Relaxed structures: ZrCuSi

Films of ZrCuSi with (001) faces were cut to different thicknesses. Each has the bulk's composition, and bare surfaces. The in-plane lattice was held at the bulk's, and all atoms relaxed.

The (001) surface of ZrCuSi (Pnma), 3.6 Å film, relaxed in r2SCAN:
6
Lattice="6.509 0 0 0 3.9214 0 0 0 15.8072" pbc="T T F"
Zr 3.171 2.941 6.765
Si 5.041 0.98 6.867
Cu 5.74 2.941 7.84
Cu 0.769 0.98 7.968
Si 1.468 2.941 8.94
Zr 3.338 0.98 9.042

The (001) surface of ZrCuSi (Pnma), 3.6 Å film, relaxed in PBEsol:
6
Lattice="6.4557 0 0 0 3.9019 0 0 0 15.8072" pbc="T T F"
Zr 3.115 2.926 6.783
Si 5.005 0.975 6.856
Cu 0.78 0.975 7.94
Cu 5.676 2.926 7.867
Zr 3.34 0.975 9.025
Si 1.451 2.926 8.951

The (001) surface of ZrCuSi (Pnma), 7.2 Å film, relaxed in r2SCAN:
12
Lattice="6.509 0 0 0 3.9214 0 0 0 19.4102" pbc="T T F"
Zr 3.205 2.941 6.611
Si 5.05 0.98 6.932
Cu 0.926 0.98 7.483
Cu 5.546 2.941 8.256
Si 1.45 2.941 8.749
Zr 3.35 0.98 9.169
Zr 0.096 0.98 10.241
Si 4.705 2.941 10.661
Cu 2.292 2.941 11.154
Cu 4.18 0.98 11.928
Si 1.796 0.98 12.478
Zr 6.459 2.941 12.799

The (001) surface of ZrCuSi (Pnma), 7.2 Å film, relaxed in PBEsol:
12
Lattice="6.4557 0 0 0 3.9019 0 0 0 19.4102" pbc="T T F"
Zr 3.163 2.926 6.647
Si 5.024 0.975 6.942
Cu 0.924 0.975 7.493
Cu 5.493 2.926 8.269
Si 1.434 2.926 8.769
Zr 3.329 0.975 9.165
Zr 0.101 0.975 10.245
Si 4.662 2.926 10.642
Cu 2.265 2.926 11.141
Cu 4.152 0.975 11.917
Si 1.796 0.975 12.468
Zr 6.391 2.926 12.763

The (001) surface of ZrCuSi (Pnma), 10.8 Å film, relaxed in r2SCAN:
18
Lattice="6.509 0 0 0 3.9214 0 0 0 23.0133" pbc="T T F"
Zr 3.185 2.941 6.567
Si 5.039 0.98 6.953
Cu 0.974 0.98 7.389
Cu 5.512 2.941 8.237
Si 1.426 2.941 8.678
Zr 3.336 0.98 9.181
Zr 0.059 0.98 10.13
Si 4.681 2.941 10.728
Cu 2.191 2.941 10.973
Cu 4.318 0.98 12.04
Si 1.828 0.98 12.286
Zr 6.45 2.941 12.884
Zr 3.173 2.941 13.832
Si 5.083 0.98 14.335
Cu 0.997 0.98 14.776
Cu 5.535 2.941 15.625
Si 1.47 2.941 16.061
Zr 3.324 0.98 16.446

The (001) surface of ZrCuSi (Pnma), 10.8 Å film, relaxed in PBEsol:
18
Lattice="6.4557 0 0 0 3.9019 0 0 0 23.0133" pbc="T T F"
Zr 3.147 2.926 6.612
Si 5.011 0.975 6.967
Cu 0.959 0.975 7.416
Cu 5.452 2.926 8.27
Si 1.409 2.926 8.707
Zr 3.314 0.975 9.181
Zr 0.06 0.975 10.146
Si 4.642 2.926 10.72
Cu 2.176 2.926 10.983
Cu 4.279 0.975 12.03
Si 1.814 0.975 12.293
Zr 6.396 2.926 12.868
Zr 3.141 2.926 13.832
Si 5.046 0.975 14.307
Cu 1.003 0.975 14.743
Cu 5.497 2.926 15.597
Si 1.445 2.926 16.046
Zr 3.309 0.975 16.402

The (001) surface of ZrCuSi (Pnma), 14.4 Å film, relaxed in r2SCAN:
24
Lattice="6.509 0 0 0 3.9214 0 0 0 26.6164" pbc="T T F"
Zr 3.192 2.941 6.546
Si 5.05 0.98 6.942
Cu 0.993 0.98 7.359
Cu 5.505 2.941 8.223
Si 1.429 2.941 8.656
Zr 3.338 0.98 9.168
Zr 0.055 0.98 10.092
Si 4.68 2.941 10.736
Cu 2.181 2.941 10.941
Cu 4.346 0.98 12.033
Si 1.833 0.98 12.234
Zr 6.453 2.941 12.876
Zr 3.198 2.941 13.74
Si 5.087 0.98 14.383
Cu 1.092 0.98 14.584
Cu 5.435 2.941 15.675
Si 1.425 2.941 15.881
Zr 3.309 0.98 16.524
Zr 0.083 0.98 17.449
Si 4.683 2.941 17.96
Cu 2.251 2.941 18.394
Cu 4.247 0.98 19.258
Si 1.795 0.98 19.674
Zr 6.447 2.941 20.07

The (001) surface of ZrCuSi (Pnma), 14.4 Å film, relaxed in PBEsol:
24
Lattice="6.4557 0 0 0 3.9019 0 0 0 26.6164" pbc="T T F"
Zr 3.157 2.926 6.602
Si 5.022 0.975 6.972
Cu 0.979 0.975 7.395
Cu 5.446 2.926 8.269
Si 1.412 2.926 8.692
Zr 3.315 0.975 9.184
Zr 0.056 0.975 10.119
Si 4.642 2.926 10.742
Cu 2.164 2.926 10.959
Cu 4.316 0.975 12.038
Si 1.823 0.975 12.247
Zr 6.402 2.926 12.874
Zr 3.174 2.926 13.743
Si 5.051 0.975 14.37
Cu 1.088 0.975 14.578
Cu 5.392 2.926 15.658
Si 1.414 2.926 15.874
Zr 3.284 0.975 16.497
Zr 0.087 0.975 17.433
Si 4.64 2.926 17.924
Cu 2.219 2.926 18.347
Cu 4.207 0.975 19.221
Si 1.794 0.975 19.644
Zr 6.385 2.926 20.014
